TaZrTi2N4 (C2/m)

TaZrTi2N4 was derived from HfZrTi2N4 (C2/m; itself made from ZrN by substitution) by replacing Hf by Ta.

Method
We optimised the atoms and lattice with plane-wave r2SCAN in our DFT code, keeping the symmetry. For comparison we relaxed it with PBEsol (our DFT code) and the machine-learned potential SevenNet-l3i5.

Computing times, on virtual CPUs of a shared Intel Xeon (Granite Rapids) server
Method | k-points | One run
r2SCAN (our DFT code) | 12×12×7 | 2.8 min on 2 CPUs
r2SCAN (VASP) | 12×12×7 | not given
PBEsol (our DFT code) | 12×12×7 | 3.1 min on 1 CPU
r2SCAN+D3(BJ) (our DFT code) | 12×12×7 | 3.3 min on 1 CPU
SevenNet-l3i5 | n/a | under 1 s on 1 CPU
One run is the wall time to compute the 8-atom cell from scratch, at fixed geometry with those k-points, plus any analysis of its bands, orbitals and charges, which differs between methods.

The density of states is a broadened average over interpolated bands, and can be 20% or more from the value at the Fermi level itself.

Properties
Formation energy (eV/atom): r2SCAN gives −1.698, PBEsol gives −1.704, SevenNet-l3i5 gives −1.554
Volume per atom (Å³): r2SCAN gives 10.43, PBEsol gives 10.22, SevenNet-l3i5 gives 10.52
Bulk modulus (GPa): SevenNet-l3i5 gives 271
Density of states at E_F (states/eV per atom): r2SCAN gives 0.40, PBEsol gives 0.40

It has no band gap in r2SCAN, and the states at the Fermi level are mainly Ti d and Ta d.

Stability
At 0 K, SevenNet-l3i5 finds it unstable, with imaginary vibration in a supercell of 64 atoms (down to 28i cm⁻¹).

Structure
The crystal is monoclinic (C2/m). Its primitive cell in extended XYZ format, in Å:
8
Lattice="5.1189 -1.5417 -0.0034 5.1189 1.5417 -0.0034 -0.9342 0 5.2852" pbc="T T T"
N 8.289 0 3.316
N 3.685 0 0.625
N 1.015 0 1.962
N 5.619 0 4.654
Ti 1.884 0 4.004
Ti 7.42 0 1.274
Zr 4.652 0 2.639
Ta 0 0 0